Relaxed structures: TaMoSe2Te2

Biaxial strain was applied to TaMoSe2Te2 in the (0001) plane. Positive strain is tensile. The atoms and the rest of the lattice relaxed, so that the only stress is the imposed one.

TaMoSe2Te2 (P3m1), relaxed in r2SCAN+rVV10 (our DFT code):
{"group": "P3m1", "cell": {"a": 3.496, "c": 13.599}, "sites": [["Mo", "1a", 0, 0, 0.7336], ["Se", "1a", 0, 0, 0.3858], ["Se", "1c", "2/3", "1/3", 0.6177], ["Ta", "1c", "2/3", "1/3", 0.2678], ["Te", "1a", 0, 0, 0.1272], ["Te", "1c", "2/3", "1/3", 0.868]]}

TaMoSe2Te2 (P3m1), relaxed in rVV10 (our DFT code):
{"group": "P3m1", "cell": {"a": 3.547, "c": 13.652}, "sites": [["Mo", "1a", 0, 0, 0.7335], ["Se", "1a", 0, 0, 0.3876], ["Se", "1c", "2/3", "1/3", 0.6159], ["Ta", "1c", "2/3", "1/3", 0.2679], ["Te", "1a", 0, 0, 0.1254], ["Te", "1c", "2/3", "1/3", 0.8697]]}

TaMoSe2Te2 (P3m1), relaxed in BEEF-vdW (VASP):
{"group": "P3m1", "cell": {"a": 3.525, "c": 14.147}, "sites": [["Mo", "1a", 0, 0, 0.7362], ["Se", "1a", 0, 0, 0.3802], ["Se", "1c", "2/3", "1/3", 0.6233], ["Ta", "1c", "2/3", "1/3", 0.2652], ["Te", "1a", 0, 0, 0.1285], ["Te", "1c", "2/3", "1/3", 0.8666]]}

TaMoSe2Te2 (P3m1), -1.6% biaxial strain in the (0001) plane, relaxed in r2SCAN+rVV10 (our DFT code):
{"group": "P3m1", "cell": {"a": 3.44, "c": 13.676}, "sites": [["Mo", "1a", 0, 0, 0.7333], ["Se", "1a", 0, 0, 0.3868], ["Se", "1c", "2/3", "1/3", 0.6168], ["Ta", "1c", "2/3", "1/3", 0.2679], ["Te", "1a", 0, 0, 0.1267], ["Te", "1c", "2/3", "1/3", 0.8685]]}

TaMoSe2Te2 (P3m1), -1.6% biaxial strain in the (0001) plane, relaxed in rVV10 (our DFT code):
{"group": "P3m1", "cell": {"a": 3.49, "c": 13.746}, "sites": [["Mo", "1a", 0, 0, 0.7332], ["Se", "1a", 0, 0, 0.3886], ["Se", "1c", "2/3", "1/3", 0.6151], ["Ta", "1c", "2/3", "1/3", 0.268], ["Te", "1a", 0, 0, 0.125], ["Te", "1c", "2/3", "1/3", 0.8701]]}

TaMoSe2Te2 (P3m1), -1.6% biaxial strain in the (0001) plane, relaxed in BEEF-vdW (VASP):
{"group": "P3m1", "cell": {"a": 3.469, "c": 14.186}, "sites": [["Mo", "1a", 0, 0, 0.7351], ["Se", "1a", 0, 0, 0.3824], ["Se", "1c", "2/3", "1/3", 0.6214], ["Ta", "1c", "2/3", "1/3", 0.2661], ["Te", "1a", 0, 0, 0.1283], ["Te", "1c", "2/3", "1/3", 0.8668]]}

TaMoSe2Te2 (P3m1), -0.8% biaxial strain in the (0001) plane, relaxed in r2SCAN+rVV10 (our DFT code):
{"group": "P3m1", "cell": {"a": 3.468, "c": 13.638}, "sites": [["Mo", "1a", 0, 0, 0.7335], ["Se", "1a", 0, 0, 0.3863], ["Se", "1c", "2/3", "1/3", 0.6173], ["Ta", "1c", "2/3", "1/3", 0.2678], ["Te", "1a", 0, 0, 0.1269], ["Te", "1c", "2/3", "1/3", 0.8682]]}

TaMoSe2Te2 (P3m1), -0.8% biaxial strain in the (0001) plane, relaxed in rVV10 (our DFT code):
{"group": "P3m1", "cell": {"a": 3.518, "c": 13.699}, "sites": [["Mo", "1a", 0, 0, 0.7333], ["Se", "1a", 0, 0, 0.3881], ["Se", "1c", "2/3", "1/3", 0.6155], ["Ta", "1c", "2/3", "1/3", 0.268], ["Te", "1a", 0, 0, 0.1252], ["Te", "1c", "2/3", "1/3", 0.8699]]}

TaMoSe2Te2 (P3m1), -0.8% biaxial strain in the (0001) plane, relaxed in BEEF-vdW (VASP):
{"group": "P3m1", "cell": {"a": 3.497, "c": 14.167}, "sites": [["Mo", "1a", 0, 0, 0.7356], ["Se", "1a", 0, 0, 0.3813], ["Se", "1c", "2/3", "1/3", 0.6223], ["Ta", "1c", "2/3", "1/3", 0.2657], ["Te", "1a", 0, 0, 0.1285], ["Te", "1c", "2/3", "1/3", 0.8666]]}

TaMoSe2Te2 (P3m1), +0.8% biaxial strain in the (0001) plane, relaxed in r2SCAN+rVV10 (our DFT code):
{"group": "P3m1", "cell": {"a": 3.524, "c": 13.556}, "sites": [["Mo", "1a", 0, 0, 0.7339], ["Se", "1a", 0, 0, 0.3852], ["Se", "1c", "2/3", "1/3", 0.6182], ["Ta", "1c", "2/3", "1/3", 0.2676], ["Te", "1a", 0, 0, 0.1272], ["Te", "1c", "2/3", "1/3", 0.8679]]}

TaMoSe2Te2 (P3m1), +0.8% biaxial strain in the (0001) plane, relaxed in rVV10 (our DFT code):
{"group": "P3m1", "cell": {"a": 3.575, "c": 13.597}, "sites": [["Mo", "1a", 0, 0, 0.7336], ["Se", "1a", 0, 0, 0.3872], ["Se", "1c", "2/3", "1/3", 0.6163], ["Ta", "1c", "2/3", "1/3", 0.2678], ["Te", "1a", 0, 0, 0.1254], ["Te", "1c", "2/3", "1/3", 0.8697]]}

TaMoSe2Te2 (P3m1), +0.8% biaxial strain in the (0001) plane, relaxed in BEEF-vdW (VASP):
{"group": "P3m1", "cell": {"a": 3.554, "c": 14.126}, "sites": [["Mo", "1a", 0, 0, 0.7363], ["Se", "1a", 0, 0, 0.3796], ["Se", "1c", "2/3", "1/3", 0.6239], ["Ta", "1c", "2/3", "1/3", 0.2651], ["Te", "1a", 0, 0, 0.1289], ["Te", "1c", "2/3", "1/3", 0.8663]]}

TaMoSe2Te2 (P3m1), +1.6% biaxial strain in the (0001) plane, relaxed in r2SCAN+rVV10 (our DFT code):
{"group": "P3m1", "cell": {"a": 3.552, "c": 13.511}, "sites": [["Mo", "1a", 0, 0, 0.734], ["Se", "1a", 0, 0, 0.3848], ["Se", "1c", "2/3", "1/3", 0.6185], ["Ta", "1c", "2/3", "1/3", 0.2676], ["Te", "1a", 0, 0, 0.1275], ["Te", "1c", "2/3", "1/3", 0.8677]]}

TaMoSe2Te2 (P3m1), +1.6% biaxial strain in the (0001) plane, relaxed in rVV10 (our DFT code):
{"group": "P3m1", "cell": {"a": 3.603, "c": 13.542}, "sites": [["Mo", "1a", 0, 0, 0.7337], ["Se", "1a", 0, 0, 0.3868], ["Se", "1c", "2/3", "1/3", 0.6166], ["Ta", "1c", "2/3", "1/3", 0.2677], ["Te", "1a", 0, 0, 0.1255], ["Te", "1c", "2/3", "1/3", 0.8696]]}

TaMoSe2Te2 (P3m1), +1.6% biaxial strain in the (0001) plane, relaxed in BEEF-vdW (VASP):
{"group": "P3m1", "cell": {"a": 3.582, "c": 14.1}, "sites": [["Mo", "1a", 0, 0, 0.7369], ["Se", "1a", 0, 0, 0.3785], ["Se", "1c", "2/3", "1/3", 0.6249], ["Ta", "1c", "2/3", "1/3", 0.2646], ["Te", "1a", 0, 0, 0.1287], ["Te", "1c", "2/3", "1/3", 0.8664]]}

TaMoSe2Te2 (P3m1), +1.6% biaxial strain in the (0001) plane, other dimensions held, relaxed in r2SCAN+rVV10 (our DFT code):
{"group": "P3m1", "cell": {"a": 3.552, "c": 13.6}, "sites": [["Mo", "1a", 0, 0, 0.7338], ["Se", "1a", 0, 0, 0.3842], ["Se", "1c", "2/3", "1/3", 0.6191], ["Ta", "1c", "2/3", "1/3", 0.2677], ["Te", "1a", 0, 0, 0.1284], ["Te", "1c", "2/3", "1/3", 0.8668]]}

TaMoSe2Te2 (P3m1), +1.6% biaxial strain in the (0001) plane, other dimensions held, relaxed in rVV10 (our DFT code):
{"group": "P3m1", "cell": {"a": 3.603, "c": 13.65}, "sites": [["Mo", "1a", 0, 0, 0.7337], ["Se", "1a", 0, 0, 0.3861], ["Se", "1c", "2/3", "1/3", 0.6173], ["Ta", "1c", "2/3", "1/3", 0.2678], ["Te", "1a", 0, 0, 0.1266], ["Te", "1c", "2/3", "1/3", 0.8686]]}

TaMoSe2Te2 (P3m1), +1.6% biaxial strain in the (0001) plane, other dimensions held, relaxed in BEEF-vdW (VASP):
{"group": "P3m1", "cell": {"a": 3.582, "c": 14.15}, "sites": [["Mo", "1a", 0, 0, 0.7366], ["Se", "1a", 0, 0, 0.3784], ["Se", "1c", "2/3", "1/3", 0.6249], ["Ta", "1c", "2/3", "1/3", 0.2649], ["Te", "1a", 0, 0, 0.1295], ["Te", "1c", "2/3", "1/3", 0.8656]]}
